Hexagonal Ta5AlC2 from first principles

Ta5AlC2 was derived from Zr5AlC2 (P-6m2; itself made from Nb2AlC by substitution) by replacing Zr by Hf, then replacing Hf by Ta.

How was it computed?
The geometry is from r2SCAN (VASP, 520 eV cutoff) under symmetry constraints. Single-point runs followed with the hybrid HSE06 (VASP) and MVS (VASP). Values from the machine-learned potential PET-OMAD-S follow a separate relaxation.

Computing times, on virtual CPUs of a shared Intel Xeon server
Method | k-points | One run
r2SCAN (VASP) | 14×14×3 | not given
r2SCAN (GPAW) | 14×14×3 | 2.7 min on 6 CPUs
MVS (VASP) | 14×14×3 | not given
rSCAN (GPAW) | 14×14×3 | 6.3 min on 2 CPUs
HSE06 (VASP) | 12×12×2 | not given
PET-OMAD-S | n/a | under 1 s on 1 CPU
One run is the wall time to compute the 8-atom cell from scratch, at fixed geometry with those k-points, plus any analysis of its bands, orbitals and charges, which differs between methods. HSE06 (VASP) takes its exact exchange from every second k-point along each axis.

A machine-learned potential finds that this structure, once disturbed, distorts and gains at least 13 meV per atom. The formation energy's elemental references include diamond-cubic C. HSE06 tends to make a metal's bands too wide and its moments too large, so a GGA is often nearer to measurement. MVS is the meta-GGA “made very simple”, a forerunner of SCAN. The density of states is a broadened average over interpolated bands, and can be 20% or more from the value at the Fermi level itself.

What does the calculation predict?
Property | Method and value
Formation energy (eV/atom) | r2SCAN gives −0.505, PET-OMAD-S gives −0.478
Volume per atom (Å³) | r2SCAN gives 14.73, PET-OMAD-S gives 14.50
Bulk modulus (GPa) | PET-OMAD-S gives 202
Density of states at E_F (states/eV per atom) | r2SCAN gives 0.52, HSE06 gives 0.34, MVS gives 0.42

It has no band gap in r2SCAN, and the states at the Fermi level are mainly Ta d. It has none in HSE06 either.

What is known of its stability?
At 0 K, PET-OMAD-S finds no imaginary vibration in a supercell of 32 atoms.

Where are the atoms?
data_Ta5AlC2
_symmetry_space_group_name_H-M 'P-6m2'
_symmetry_Int_Tables_number 187
_cell_length_a 3.069
_cell_length_b 3.069
_cell_length_c 14.449
_cell_angle_alpha 90
_cell_angle_beta 90
_cell_angle_gamma 120
loop_
_atom_site_label
_atom_site_fract_x
_atom_site_fract_y
_atom_site_fract_z
C1 0 0 0.2425
Al1 0.6667 0.3333 0
Ta1 0.3333 0.6667 0.5
Ta2 0.3333 0.6667 0.1536
Ta3 0.6667 0.3333 0.3296